Relaxed structures: Mo2Se3Te

Sheets with different numbers of (100) layers were taken from layered Mo2Se3Te, stacked as in the bulk. Indices refer to the conventional cell of the ordered crystal (Cm). On the hexagonal axes of the simpler crystal in which Se and Te aren't told apart, (100) is of the type {0001}. Each sheet stands free in vacuum, and its atoms and in-plane lattice relaxed.

A sheet of Mo2Se3Te (Cm), 1 layer, relaxed in PBE+D3(BJ) (GPAW):
6
Lattice="5.7612 0 0 0 3.333 0 0 0 16.5476" pbc="T T F"
Se 1.933 0 6.533
Se 4.802 1.667 6.494
Mo 3.87 0 8.168
Mo 0.946 1.667 8.162
Se 4.808 1.667 9.828
Te 1.93 0 10.052

A sheet of Mo2Se3Te (Cm), 2 layers, relaxed in PBE+D3(BJ) (GPAW):
12
Lattice="5.7573 0 0 0 3.3303 0 0 0 23.0479" pbc="T T F"
Se 1.933 0 6.521
Se 4.797 1.665 6.482
Mo 0.942 1.665 8.149
Mo 3.87 0 8.157
Se 4.805 1.665 9.823
Te 1.927 0 10.032
Se 3.883 0 13.012
Se 0.979 1.665 13.055
Mo 1.975 0 14.679
Mo 4.804 1.665 14.692
Se 3.867 0 16.35
Te 0.991 1.665 16.569
